Relaxed structures: Ti5Ni3Pd3Al

Hydrostatic pressure was applied to Ti5Ni3Pd3Al. The atoms and the lattice relaxed at each pressure.

Ti5Ni3Pd3Al (Imm2), at 3 GPa, relaxed in r2SCAN (VASP):
{"group": "Imm2", "cell": {"a": 4.115, "b": 12.103, "c": 6.741}, "sites": [["Al", "2a", 0, 0, 0.4984], ["Ni", "2b", 0, 0.5, 0.2211], ["Ni", "4d", 0, 0.1709, 0.2732], ["Pd", "2b", 0, 0.5, 0.785], ["Pd", "4d", 0, 0.1665, 0.7263], ["Ti", "2a", 0, 0, 0.0033], ["Ti", "4d", 0, 0.3199, 0.9989], ["Ti", "4d", 0, 0.3515, 0.4977]]}

Ti5Ni3Pd3Al (Imm2), at 3 GPa, relaxed in PBEsol (VASP):
{"group": "Imm2", "cell": {"a": 4.015, "b": 11.822, "c": 6.892}, "sites": [["Al", "2a", 0, 0, 0.4991], ["Ni", "2b", 0, 0.5, 0.219], ["Ni", "4d", 0, 0.17, 0.2658], ["Pd", "2b", 0, 0.5, 0.7851], ["Pd", "4d", 0, 0.1661, 0.732], ["Ti", "2a", 0, 0, 0.0037], ["Ti", "4d", 0, 0.3179, 0.9996], ["Ti", "4d", 0, 0.3526, 0.4991]]}

Ti5Ni3Pd3Al (Imm2), at 6 GPa, relaxed in r2SCAN (VASP):
{"group": "Imm2", "cell": {"a": 4.082, "b": 12.003, "c": 6.739}, "sites": [["Al", "2a", 0, 0, 0.4984], ["Ni", "2b", 0, 0.5, 0.2201], ["Ni", "4d", 0, 0.1705, 0.2722], ["Pd", "2b", 0, 0.5, 0.7853], ["Pd", "4d", 0, 0.1663, 0.7272], ["Ti", "2a", 0, 0, 0.0035], ["Ti", "4d", 0, 0.3194, 0.9991], ["Ti", "4d", 0, 0.352, 0.498]]}

Ti5Ni3Pd3Al (Imm2), at 6 GPa, relaxed in PBEsol (VASP):
{"group": "Imm2", "cell": {"a": 3.968, "b": 11.689, "c": 6.933}, "sites": [["Al", "2a", 0, 0, 0.4993], ["Ni", "2b", 0, 0.5, 0.2187], ["Ni", "4d", 0, 0.1694, 0.264], ["Pd", "2b", 0, 0.5, 0.7849], ["Pd", "4d", 0, 0.1658, 0.7336], ["Ti", "2a", 0, 0, 0.0039], ["Ti", "4d", 0, 0.3175, 0.9997], ["Ti", "4d", 0, 0.3526, 0.4993]]}

Ti5Ni3Pd3Al (Imm2), at 9 GPa, relaxed in r2SCAN (VASP):
{"group": "Imm2", "cell": {"a": 4.048, "b": 11.903, "c": 6.743}, "sites": [["Al", "2a", 0, 0, 0.4985], ["Ni", "2b", 0, 0.5, 0.2191], ["Ni", "4d", 0, 0.1702, 0.2711], ["Pd", "2b", 0, 0.5, 0.7856], ["Pd", "4d", 0, 0.1661, 0.7281], ["Ti", "2a", 0, 0, 0.0036], ["Ti", "4d", 0, 0.3189, 0.9992], ["Ti", "4d", 0, 0.3524, 0.4982]]}

Ti5Ni3Pd3Al (Imm2), at 9 GPa, relaxed in PBEsol (VASP):
{"group": "Imm2", "cell": {"a": 3.922, "b": 11.561, "c": 6.977}, "sites": [["Al", "2a", 0, 0, 0.4995], ["Ni", "2b", 0, 0.5, 0.2189], ["Ni", "4d", 0, 0.1689, 0.2624], ["Pd", "2b", 0, 0.5, 0.7842], ["Pd", "4d", 0, 0.1655, 0.7351], ["Ti", "2a", 0, 0, 0.004], ["Ti", "4d", 0, 0.3173, 0.9997], ["Ti", "4d", 0, 0.3524, 0.4995]]}

Ti5Ni3Pd3Al (Imm2), at 12 GPa, relaxed in r2SCAN (VASP):
{"group": "Imm2", "cell": {"a": 4.015, "b": 11.801, "c": 6.754}, "sites": [["Al", "2a", 0, 0, 0.4986], ["Ni", "2b", 0, 0.5, 0.2183], ["Ni", "4d", 0, 0.1698, 0.2699], ["Pd", "2b", 0, 0.5, 0.7859], ["Pd", "4d", 0, 0.1659, 0.729], ["Ti", "2a", 0, 0, 0.0037], ["Ti", "4d", 0, 0.3184, 0.9993], ["Ti", "4d", 0, 0.3528, 0.4985]]}

Ti5Ni3Pd3Al (Imm2), at 12 GPa, relaxed in PBEsol (VASP):
{"group": "Imm2", "cell": {"a": 3.884, "b": 11.456, "c": 7.004}, "sites": [["Al", "2a", 0, 0, 0.4996], ["Ni", "2b", 0, 0.5, 0.2193], ["Ni", "4d", 0, 0.1686, 0.2615], ["Pd", "2b", 0, 0.5, 0.7835], ["Pd", "4d", 0, 0.1654, 0.736], ["Ti", "2a", 0, 0, 0.004], ["Ti", "4d", 0, 0.3172, 0.9998], ["Ti", "4d", 0, 0.3521, 0.4996]]}
